Computed properties of La2FeMnO6 (Fm-3m)

La2FeMnO6 was built from La2TiVO6 (Fm-3m; itself made from LaTiO3 by substitution) by replacing V by Mn, then replacing Ti by Fe.

Method
The geometry is from LDA (420 eV cutoff) under symmetry constraints. Single-point runs followed with the hybrid HSE06. Values from the machine-learned potential PET-OMat-S follow a separate relaxation.

Computing times, on virtual CPUs of a shared Intel Xeon (Granite Rapids) server
Method | k-points | One run
LDA | 7×7×7 | 45 s on 1 CPU
HSE06 | 4×4×4 | 82 s on 4 CPUs
PET-OMat-S | n/a | under 1 s on 1 CPU
One run is the wall time to compute the 10-atom cell from scratch, at fixed geometry with those k-points, plus any analysis of its bands, orbitals and charges, which differs between methods.

A machine-learned potential finds that this structure, once disturbed, distorts and gains at least 87 meV per atom. The density of states is a broadened average over interpolated bands, and can be 20% or more from the value at the Fermi level itself. The formation energy's elemental references include antiferromagnetic fcc Mn. Bulk La2FeMnO6 was computed with parallel spins. At its relaxed geometry under LDA, one antiparallel start ends about 125 meV per magnetic atom higher, and no other order was tried.

Structure
{"space_group": "Fm-3m (No. 225)", "abc_angstrom": [7.546, 7.546, 7.546], "angles": [90, 90, 90], "sites": [["O", "24e", 0, 0, 0.2504], ["Fe", "4a", 0, 0, 0], ["Mn", "4b", 0, 0, 0.5], ["La", "8c", 0.25, 0.25, 0.25]]}

Properties
Property | Method and value
Formation energy (eV/atom) | LDA gives −2.838
Spin moment per atom (μB) | LDA gives 0.56, HSE06 gives 0.70
Volume per atom (Å³) | LDA gives 10.74, PET-OMat-S gives 12.11
Bulk modulus (GPa) | LDA gives 176, PET-OMat-S gives 113
Density of states at E_F (states/eV per atom) | LDA gives 0.42

It has no band gap in LDA, and the states at the Fermi level are mainly Fe d.

Stability
At 0 K, LDA finds it unstable, with imaginary vibration at the zone centre (down to 125i cm⁻¹).